Relaxed structures: Hf2Si

The amount of Ni in Hf2Si was varied, by putting it in place of one Hf atom in cells of 24 and 6 atoms. In each cell the atoms and the lattice relaxed.

Ni substituting for Hf in Hf2Si (I4/mcm), 6.25% Ni, relaxed in r2SCAN:
{"group": "Imm2", "cell": {"a": 9.153, "b": 10.363, "c": 9.194}, "sites": [["Hf", "2a", 0, 0, 0.3558], ["Hf", "2b", 0, 0.5, 0.3384], ["Hf", "2b", 0, 0.5, 0.6559], ["Hf", "4c", 0.158, 0, 0.0014], ["Hf", "4c", 0.1595, 0.5, 0.9998], ["Hf", "4d", 0, 0.2488, 0.8395], ["Hf", "4d", 0, 0.2506, 0.155], ["Hf", "8e", 0.1587, 0.2545, 0.4983], ["Ni", "2a", 0, 0, 0.6719], ["Si", "8e", 0.2444, 0.1228, 0.7473], ["Si", "8e", 0.2477, 0.1239, 0.251]]}

Ni substituting for Hf in Hf2Si (I4/mcm), 6.25% Ni, relaxed in PBEsol:
{"group": "Imm2", "cell": {"a": 9.062, "b": 10.313, "c": 9.142}, "sites": [["Hf", "2a", 0, 0, 0.3577], ["Hf", "2b", 0, 0.5, 0.338], ["Hf", "2b", 0, 0.5, 0.6559], ["Hf", "4c", 0.1582, 0, 0.0011], ["Hf", "4c", 0.1602, 0.5, 0.9994], ["Hf", "4d", 0, 0.2499, 0.8401], ["Hf", "4d", 0, 0.2512, 0.1544], ["Hf", "8e", 0.1589, 0.2541, 0.4982], ["Ni", "2a", 0, 0, 0.6735], ["Si", "8e", 0.2438, 0.1228, 0.7474], ["Si", "8e", 0.2473, 0.1241, 0.2506]]}

Ni substituting for Hf in Hf2Si (I4/mcm), 6.25% Ni, relaxed in HSE06:
{"group": "Imm2", "cell": {"a": 9.209, "b": 10.378, "c": 9.212}, "sites": [["Hf", "2a", 0, 0, 0.3564], ["Hf", "2b", 0, 0.5, 0.3385], ["Hf", "2b", 0, 0.5, 0.6559], ["Hf", "4c", 0.1576, 0, 0.0017], ["Hf", "4c", 0.1591, 0.5, 0.0002], ["Hf", "4d", 0, 0.2478, 0.8387], ["Hf", "4d", 0, 0.2502, 0.1551], ["Hf", "8e", 0.1584, 0.2556, 0.4983], ["Ni", "2a", 0, 0, 0.67], ["Si", "8e", 0.2448, 0.1229, 0.747], ["Si", "8e", 0.2476, 0.1238, 0.2517]]}

Ni substituting for Hf in Hf2Si (I4/mcm), 25% Ni, relaxed in r2SCAN:
6
Lattice="0 0 5.1496 3.0684 -3.0684 2.5748 3.1907 3.1907 -2.5748" pbc="T T T"
Si 3.121 3.121 -1.287
Ni 4.309 1.241 0
Si 3.121 3.121 1.287
Hf 4.097 -0.987 2.575
Hf 2.082 1.029 2.575
Hf 2.169 -0.9 5.15

Ni substituting for Hf in Hf2Si (I4/mcm), 25% Ni, relaxed in PBEsol:
6
Lattice="0 0 5.1194 3.0405 -3.0405 2.5597 3.1758 3.1758 -2.5597" pbc="T T T"
Si 3.105 3.105 -1.28
Ni 4.281 1.24 0
Si 3.105 3.105 1.28
Hf 4.059 -0.969 2.56
Hf 2.071 1.019 2.56
Hf 2.163 -0.878 5.119

Ni substituting for Hf in Hf2Si (I4/mcm), 25% Ni, relaxed in HSE06:
6
Lattice="0 0 5.1937 3.0833 -3.0833 2.5969 3.1882 3.1882 -2.5969" pbc="T T T"
Si 3.121 3.121 -1.298
Ni 4.308 1.225 0
Si 3.121 3.121 1.298
Hf 4.129 -1.012 2.597
Hf 2.072 1.045 2.597
Hf 2.169 -0.915 5.194
